Relaxed structures: Sc5ZrRh6

Films of Sc5ZrRh6 with (010) faces were cut to different thicknesses. Each has the bulk's composition, and bare surfaces. Indices refer to the conventional cell of the ordered crystal (Cmmm). On the cubic axes of the simpler crystal in which Sc and Zr aren't told apart, (010) is of the type {110}. The in-plane lattice was held at the bulk's, and all atoms relaxed.

Sc5ZrRh6 (Cmmm), relaxed in PBEsol:
{"group": "Cmmm", "cell": {"a": 4.483, "b": 13.452, "c": 6.527}, "sites": [["Rh", "4l", 0, 0.5, 0.2523], ["Rh", "8n", 0, 0.1655, 0.2497], ["Sc", "2a", 0, 0, 0], ["Sc", "4i", 0, 0.3331, 0], ["Sc", "4j", 0, 0.331, 0.5], ["Zr", "2d", 0, 0, 0.5]]}

Sc5ZrRh6 (Cmmm), relaxed in r2SCAN+rVV10:
{"group": "Cmmm", "cell": {"a": 4.503, "b": 13.517, "c": 6.554}, "sites": [["Rh", "4l", 0, 0.5, 0.2523], ["Rh", "8n", 0, 0.1655, 0.2497], ["Sc", "2a", 0, 0, 0], ["Sc", "4i", 0, 0.3331, 0], ["Sc", "4j", 0, 0.3309, 0.5], ["Zr", "2d", 0, 0, 0.5]]}

The (010) surface of Sc5ZrRh6 (Cmmm), 6.7 Å film, relaxed in r2SCAN:
12
Lattice="6.5757 0 0 0 4.5185 0 0 0 17.547" pbc="T T F"
Sc 3.288 0 6.404
Sc 0 0 6.471
Rh 1.652 2.259 6.668
Rh 4.923 2.259 6.668
Rh 1.66 0 8.773
Rh 4.916 0 8.773
Sc 0 2.259 8.773
Zr 3.288 2.259 8.773
Rh 1.652 2.259 10.879
Rh 4.923 2.259 10.879
Sc 0 0 11.076
Sc 3.288 0 11.143

The (010) surface of Sc5ZrRh6 (Cmmm), 6.7 Å film, relaxed in PBEsol:
12
Lattice="6.5267 0 0 0 4.4825 0 0 0 17.547" pbc="T T F"
Sc 3.263 0 6.419
Sc 0 0 6.484
Rh 1.639 2.241 6.685
Rh 4.888 2.241 6.685
Rh 1.647 0 8.773
Rh 4.88 0 8.773
Sc 0 2.241 8.773
Zr 3.263 2.241 8.773
Rh 1.639 2.241 10.862
Rh 4.888 2.241 10.862
Sc 0 0 11.063
Sc 3.263 0 11.128

The (010) surface of Sc5ZrRh6 (Cmmm), 6.7 Å film, relaxed in r2SCAN+rVV10:
12
Lattice="6.5549 0 0 0 4.5029 0 0 0 17.547" pbc="T T F"
Sc 3.277 0 6.401
Sc 0 0 6.468
Rh 1.646 2.251 6.672
Rh 4.909 2.251 6.672
Rh 1.653 0 8.773
Rh 4.901 0 8.773
Sc 0 2.251 8.773
Zr 3.277 2.251 8.773
Rh 1.646 2.251 10.875
Rh 4.909 2.251 10.875
Sc 0 0 11.079
Sc 3.277 0 11.146

The (010) surface of Sc5ZrRh6 (Cmmm), 13.5 Å film, relaxed in r2SCAN:
24
Lattice="6.5757 0 0 0 4.5185 0 0 0 24.2729" pbc="T T F"
Sc 3.288 0 6.339
Sc 0 0 6.416
Rh 1.647 2.259 6.661
Rh 4.928 2.259 6.661
Rh 1.658 0 8.738
Rh 4.917 0 8.738
Sc 0 2.259 8.726
Zr 3.288 2.259 8.697
Sc 0 0 11.001
Sc 3.288 0 11.02
Rh 1.647 2.259 11.008
Rh 4.929 2.259 11.008
Rh 1.647 0 13.265
Rh 4.929 0 13.265
Sc 0 2.259 13.272
Sc 3.288 2.259 13.253
Sc 0 0 15.547
Rh 1.658 2.259 15.535
Rh 4.917 2.259 15.535
Zr 3.288 0 15.576
Rh 1.647 0 17.612
Rh 4.928 0 17.612
Sc 0 2.259 17.857
Sc 3.288 2.259 17.934

The (010) surface of Sc5ZrRh6 (Cmmm), 13.5 Å film, relaxed in PBEsol:
24
Lattice="6.5267 0 0 0 4.4825 0 0 0 24.2729" pbc="T T F"
Sc 3.263 0 6.388
Sc 0 0 6.458
Rh 1.633 2.241 6.708
Rh 4.894 2.241 6.708
Zr 3.263 2.241 8.733
Rh 1.645 0 8.762
Rh 4.882 0 8.762
Sc 0 2.241 8.758
Sc 0 0 11.01
Sc 3.263 0 11.031
Rh 1.634 2.241 11.018
Rh 4.892 2.241 11.018
Sc 3.263 2.241 13.242
Rh 1.634 0 13.255
Rh 4.892 0 13.255
Sc 0 2.241 13.263
Sc 0 0 15.515
Zr 3.263 0 15.54
Rh 1.645 2.241 15.511
Rh 4.882 2.241 15.511
Rh 1.633 0 17.565
Rh 4.894 0 17.565
Sc 0 2.241 17.815
Sc 3.263 2.241 17.885

The (010) surface of Sc5ZrRh6 (Cmmm), 13.5 Å film, relaxed in r2SCAN+rVV10:
24
Lattice="6.5549 0 0 0 4.5029 0 0 0 24.2729" pbc="T T F"
Sc 3.277 0 6.346
Sc 0 0 6.42
Rh 1.641 2.251 6.675
Rh 4.914 2.251 6.675
Rh 1.652 0 8.75
Rh 4.903 0 8.75
Sc 0 2.251 8.737
Zr 3.277 2.251 8.708
Sc 0 0 11.005
Sc 3.277 0 11.024
Rh 1.641 2.251 11.012
Rh 4.913 2.251 11.012
Sc 3.277 2.251 13.249
Rh 1.641 0 13.261
Rh 4.913 0 13.261
Sc 0 2.251 13.268
Sc 0 0 15.536
Rh 1.652 2.251 15.523
Rh 4.903 2.251 15.523
Zr 3.277 0 15.564
Rh 1.641 0 17.598
Rh 4.914 0 17.598
Sc 0 2.251 17.853
Sc 3.277 2.251 17.927

The (010) surface of Sc5ZrRh6 (Cmmm), 20.2 Å film, relaxed in r2SCAN:
36
Lattice="6.5757 0 0 0 4.5185 0 0 0 30.9989" pbc="T T F"
Sc 3.288 0 6.311
Sc 0 0 6.385
Rh 1.647 2.259 6.635
Rh 4.929 2.259 6.635
Rh 1.658 0 8.716
Rh 4.918 0 8.716
Sc 0 2.259 8.694
Zr 3.288 2.259 8.669
Sc 0 0 10.964
Sc 3.288 0 10.985
Rh 1.645 2.259 10.982
Rh 4.931 2.259 10.982
Sc 0 2.259 13.227
Sc 3.288 2.259 13.198
Rh 1.644 0 13.258
Rh 4.932 0 13.258
Sc 0 0 15.499
Zr 3.288 0 15.499
Rh 1.662 2.259 15.499
Rh 4.914 2.259 15.499
Rh 1.644 0 17.741
Rh 4.932 0 17.741
Sc 0 2.259 17.772
Sc 3.288 2.259 17.801
Sc 0 0 20.035
Sc 3.288 0 20.014
Rh 1.645 2.259 20.017
Rh 4.931 2.259 20.017
Rh 1.658 0 22.283
Rh 4.918 0 22.283
Sc 0 2.259 22.305
Zr 3.288 2.259 22.33
Rh 1.647 2.259 24.364
Rh 4.929 2.259 24.364
Sc 0 0 24.614
Sc 3.288 0 24.688

The (010) surface of Sc5ZrRh6 (Cmmm), 20.2 Å film, relaxed in PBEsol:
36
Lattice="6.5267 0 0 0 4.4825 0 0 0 30.9989" pbc="T T F"
Sc 3.263 0 6.385
Sc 0 0 6.453
Rh 1.633 2.241 6.706
Rh 4.894 2.241 6.706
Zr 3.263 2.241 8.73
Rh 1.644 0 8.766
Rh 4.882 0 8.766
Sc 0 2.241 8.751
Sc 0 0 11
Sc 3.263 0 11.022
Rh 1.632 2.241 11.018
Rh 4.894 2.241 11.018
Sc 0 2.241 13.245
Sc 3.263 2.241 13.217
Rh 1.631 0 13.275
Rh 4.896 0 13.275
Sc 0 0 15.499
Zr 3.263 0 15.499
Rh 1.648 2.241 15.499
Rh 4.878 2.241 15.499
Rh 1.631 0 17.724
Rh 4.896 0 17.724
Sc 0 2.241 17.754
Sc 3.263 2.241 17.782
Sc 0 0 19.999
Sc 3.263 0 19.977
Rh 1.632 2.241 19.981
Rh 4.894 2.241 19.981
Rh 1.644 0 22.233
Rh 4.882 0 22.233
Sc 0 2.241 22.248
Zr 3.263 2.241 22.269
Rh 1.633 2.241 24.293
Rh 4.894 2.241 24.293
Sc 0 0 24.546
Sc 3.263 0 24.614

The (010) surface of Sc5ZrRh6 (Cmmm), 20.2 Å film, relaxed in r2SCAN+rVV10:
36
Lattice="6.5549 0 0 0 4.5029 0 0 0 30.9989" pbc="T T F"
Sc 3.277 0 6.33
Sc 0 0 6.402
Rh 1.641 2.251 6.661
Rh 4.914 2.251 6.661
Rh 1.651 0 8.74
Rh 4.904 0 8.74
Sc 0 2.251 8.717
Zr 3.277 2.251 8.692
Sc 0 0 10.979
Sc 3.277 0 11
Rh 1.639 2.251 10.998
Rh 4.916 2.251 10.998
Sc 0 2.251 13.235
Sc 3.277 2.251 13.206
Rh 1.638 0 13.264
Rh 4.917 0 13.264
Sc 0 0 15.499
Zr 3.277 0 15.499
Rh 1.655 2.251 15.499
Rh 4.9 2.251 15.499
Rh 1.638 0 17.735
Rh 4.917 0 17.735
Sc 0 2.251 17.764
Sc 3.277 2.251 17.793
Sc 0 0 20.02
Sc 3.277 0 19.999
Rh 1.639 2.251 20.001
Rh 4.916 2.251 20.001
Rh 1.651 0 22.259
Rh 4.904 0 22.259
Sc 0 2.251 22.282
Zr 3.277 2.251 22.307
Rh 1.641 2.251 24.338
Rh 4.914 2.251 24.338
Sc 0 0 24.596
Sc 3.277 0 24.669
